Al6WO12 (R-3)

Al6WO12 was modelled from In6WO12 (R-3) by replacing In by Al.

Method
The geometry is from PBE (VASP, 520 eV cutoff) under symmetry constraints. Single-point runs followed with the hybrid HSE06@PBE (GPAW) and r2SCAN (VASP). Values from the machine-learned potential MACE-MPA-0 follow a separate relaxation.

Computing times, on virtual CPUs of a shared server
Method | k-points | One run
PBE (VASP) | 4×4×4 | not given
r2SCAN (VASP) | 4×4×4 | not given
HSE06@PBE (GPAW) | 2×2×2 | 81 s on 4 CPUs
MACE-MPA-0 | n/a | under 1 s on 1 CPU
One run is the wall time to compute the 19-atom cell from scratch, at fixed geometry with those k-points, plus any analysis of its bands, orbitals and charges, which differs between methods.

Spin-orbit coupling is left out of the properties listed below, though the crystal holds W.

Structure
The crystal is trigonal, R-3 (No. 148, hexagonal axes), with a = 8.689 Å, c = 8.128 Å. Its sites are O 18f (0.1966, 0.2067, 0.386), 18f (0.1852, 0.0000, 0.130); Al 18f (0.1126, 0.4286, 0.032); W 3a (0, 0, 0). Al has 6 O at 1.86 to 2.04 Å; W has 6 O at 1.92 Å.

Stability
At 0 K, MACE-MPA-0 finds no imaginary vibration at the zone centre.

Properties
Property | Method and value
Band gap (eV) | PBE gives 3.07, HSE06@PBE gives 4.89, r2SCAN gives 3.42
Formation energy (eV/atom) | PBE gives −2.710
Volume per atom (Å³) | PBE gives 9.32, MACE-MPA-0 gives 9.34
Bulk modulus (GPa) | MACE-MPA-0 gives 211

In PBE the gap is indirect; the valence edge is mainly O p; the conduction edge is mainly W d and O p.